Relaxed structures: LiNO3

In LiNO3, every N atom was replaced by P, As or Nb. Each began in the structure of LiNO3, and the atoms and the lattice relaxed within its symmetry.

LiPO3 (R-3c), relaxed in LDA (SIESTA):
{"group": "R-3c", "cell": {"a": 4.856, "c": 14.309}, "sites": [["Li", "6b", 0, 0, 0], ["O", "18e", 0, 0.3079, 0.25], ["P", "6a", 0, 0, 0.25]]}

LiAsO3 (R-3c), relaxed in LDA (SIESTA):
{"group": "R-3c", "cell": {"a": 5.023, "c": 13.962}, "sites": [["As", "6a", 0, 0, 0.25], ["Li", "6b", 0, 0, 0], ["O", "18e", 0, 0.333, 0.25]]}

LiNbO3 (R-3c), unstable to distortion according to a learned potential, relaxed in PBEsol (VASP):
{"group": "R-3c", "cell": {"a": 5.19, "c": 12.129}, "sites": [["Li", "6b", 0, 0, 0], ["Nb", "6a", 0, 0, 0.25], ["O", "18e", 0, 0.3562, 0.25]]}

LiNbO3 (R-3c), unstable to distortion according to a learned potential, relaxed in LDA (SIESTA):
{"group": "R-3c", "cell": {"a": 5.133, "c": 11.773}, "sites": [["Li", "6b", 0, 0, 0], ["Nb", "6a", 0, 0, 0.25], ["O", "18e", 0, 0.3623, 0.25]]}
